Crystal record: GeSbSe (C2/m)

The starting structure is a calculated one from the Alexandria database (agm003605505).

VASP relaxed the cell in HSE06+D3, with PBE PAW potentials (Ge_d, Se, Sb_GW), a 500 eV cutoff, Gaussian smearing of 0.02 eV, 25% exact exchange screened at 0.2 1/Å, Pulay mixing, and energies, forces and stresses corrected to twice the k-points along each axis by r2SCAN's change. A copy was also relaxed with r2SCAN+D3(BJ) (VASP) and the machine-learned potential MACE-MPA-0+D3(BJ).

Computing times, on virtual CPUs of a shared AMD EPYC server
Method | k-points | One run
HSE06+D3 (VASP) | 4×4×2 | 5.7 min on 16 CPUs
r2SCAN+D3(BJ) (VASP) | 6×6×4 | 2.3 min on 4 CPUs
r2SCAN+rVV10 (VASP) | 6×6×4 | 6.1 min on 1 CPU
HSEsol (VASP) | 4×4×2 | 3.1 min on 16 CPUs
MACE-MPA-0+D3(BJ) | n/a | under 1 s on 1 CPU
One run is the wall time to compute the 6-atom cell from scratch, at fixed geometry with those k-points, plus any analysis of its bands, orbitals and charges, which differs between methods. Semilocal runs correct the energies, forces and stresses of HSE06+D3 (VASP) for a coarse k-mesh, and a single run's time leaves them out.

Spin-orbit coupling is left out of the properties listed below, though the crystal holds Sb. HSE06+D3 (VASP): In tests on layered crystals, this functional mostly had a layer's own lattice within 1%, but put the layers 2 to 3% too far apart. The HSE06+D3 k-mesh is coarse, which can put its gap about 0.05 eV off.

The crystal is monoclinic (C2/m). Its primitive cell in fractional coordinates:
a, b, c = 6.197, 6.197, 7.079 Å; α, β, γ = 91.61°, 91.61°, 38.98°
Ge 0.0537 0.0537 0.2979
Ge 0.9463 0.9463 0.7021
Se 0.141 0.141 0.6069
Se 0.859 0.859 0.3931
Sb 0.3873 0.3873 0.9174
Sb 0.6127 0.6127 0.0826

Ge has 2 Sb at 2.67 and 2 Se at 2.39 Å.

At 0 K, MACE-MPA-0+D3(BJ) finds no imaginary vibration in a supercell of 48 atoms.

Property | Method and value
Band gap (eV) | HSE06+D3 gives 0.64, r2SCAN+D3(BJ) gives 0.24
Formation energy (eV/atom) | r2SCAN+D3(BJ) gives −0.091, MACE-MPA-0+D3(BJ) gives −0.081
Volume per atom (Å³) | HSE06+D3 gives 28.49, r2SCAN+D3(BJ) gives 28.27, MACE-MPA-0+D3(BJ) gives 26.72
Bulk modulus (GPa) | MACE-MPA-0+D3(BJ) gives 33

In HSE06+D3 the valence edge is mainly Sb p and Se p; the conduction edge is mainly Se p and Ge s.